Crystal record: ZnHgSe2 (P21/m)

ZnHgSe2 was derived from CdHgS2 (P21/m) by replacing Cd by Zn, then replacing S by Se.

Structure relaxed by rev-vdW-DF2 in the program VASP. Also run on that structure: the hybrid HSE06 (VASP). Relaxed separately: r2SCAN+rVV10 (VASP).

Computing times, on virtual CPUs of a shared Intel Xeon server
Method | k-points | One run
rev-vdW-DF2 (VASP) | 4×6×3 | 2.6 min on 1 CPU
r2SCAN+rVV10 (VASP) | 4×6×3 | 3 min on 6 CPUs
B3LYP (VASP) | 2×3×2 | 3.4 min on 2 CPUs
HSE06 (VASP) | 2×3×2 | 4.5 min on 2 CPUs
One run is the wall time to compute the 8-atom cell from scratch, at fixed geometry with those k-points, plus any analysis of its bands, orbitals and charges, which differs between methods.

Spin-orbit coupling is left out of the properties listed below, though the crystal holds Hg.

The crystal is monoclinic (P21/m). Its primitive cell in extended XYZ format, in Å:
8
Lattice="6.0899 0 0.029 0 4.0872 0 -0.1066 0 8.4186" pbc="T T T"
Se 1.595 3.065 7.638
Se 4.388 1.022 0.809
Se 1.68 3.065 3.411
Se 4.303 1.022 5.037
Zn 3.138 3.065 5.79
Zn 2.845 1.022 2.658
Hg 5.728 3.065 1.815
Hg 0.255 1.022 6.633

Property | Method and value
Band gap (eV) | rev-vdW-DF2 gives 0.31, HSE06 gives 1.19, r2SCAN+rVV10 gives 0.74
Formation energy (eV/atom) | rev-vdW-DF2 gives −0.317, r2SCAN+rVV10 gives −0.421
Volume per atom (Å³) | rev-vdW-DF2 gives 26.19, r2SCAN+rVV10 gives 25.80
Bulk modulus (GPa) | rev-vdW-DF2 gives 18
Harmonic-mean electron mass (m_e) | rev-vdW-DF2 gives 0.084, r2SCAN+rVV10 gives 0.131

In rev-vdW-DF2 the gap is direct; the valence edge is mainly Se p. The hybrid B3LYP in the program VASP disagrees on the band gap, giving 1.52 eV. SCAN+rVV10 in the program VASP has no result, as its relaxation didn't settle in 14 steps.

At 0 K, rev-vdW-DF2 finds no imaginary vibration at the zone centre.